HfTiTa2Ge2 (I4mm)

The starting structure is a calculated one from the Open Quantum Materials Database.

Method
r2SCAN: meta-GGA DFT (our DFT code), gave the structure
HSE06: hybrid DFT (our DFT code), at the r2SCAN geometry
PBEsol: plane-wave DFT (our DFT code), relaxed for itself
PET-OMat-S: machine-learned potential, relaxed for itself

Computing times, on virtual CPUs of a shared AMD EPYC server
Method | k-points | One run
r2SCAN (our DFT code) | 10×10×10 | 1.7 min on 1 CPU
r2SCAN (VASP) | 10×10×10 | not given
PBEsol (our DFT code) | 10×10×10 | 57 s on 1 CPU
r2SCAN+SOC (our DFT code) | 10×10×10 | 2.1 min on 2 CPUs
mBEEF (VASP) | 10×10×10 | not given
HSE06 (our DFT code) | 10×10×10 | 62 s on 16 CPUs
PET-OMat-S | n/a | under 1 s on 1 CPU
One run is the wall time to compute the 6-atom cell from scratch, at fixed geometry with those k-points, plus any analysis of its bands, orbitals and charges, which differs between methods.

HSE06 tends to make a metal's bands too wide and its moments too large, so a GGA is often nearer to measurement. The density of states is a broadened average over interpolated bands, and can be 20% or more from the value at the Fermi level itself.

Structure
data_HfTiTa2Ge2
_symmetry_space_group_name_H-M 'I4mm'
_symmetry_Int_Tables_number 107
_cell_length_a 3.827
_cell_length_b 3.827
_cell_length_c 14.474
_cell_angle_alpha 90
_cell_angle_beta 90
_cell_angle_gamma 90
loop_
_atom_site_label
_atom_site_fract_x
_atom_site_fract_y
_atom_site_fract_z
Ti1 0 0 0.3499
Ge1 0 0 0.5372
Ge2 0 0 0.8149
Hf1 0 0 0.0002
Ta1 0 0.5 0.1775

Properties
Property | Method and value
Formation energy (eV/atom) | r2SCAN gives −0.564, PBEsol gives −0.558, PET-OMat-S gives −0.505
Volume per atom (Å³) | r2SCAN gives 17.67, PBEsol gives 17.32, PET-OMat-S gives 17.90
Bulk modulus (GPa) | PBEsol gives 163, PET-OMat-S gives 149
Density of states at E_F (states/eV per atom) | r2SCAN gives 0.43, HSE06 gives 0.35, PBEsol gives 0.49
Shear modulus (GPa) | PBEsol gives 55, PET-OMat-S gives 57
Highest phonon at Γ (cm⁻¹) | PBEsol gives 254, PET-OMat-S gives 237

It has no band gap in r2SCAN, and the states at the Fermi level are mainly Ta d and Ti d. It has none in HSE06 either.

Stability
At 0 K, PBEsol finds no imaginary vibration at the zone centre.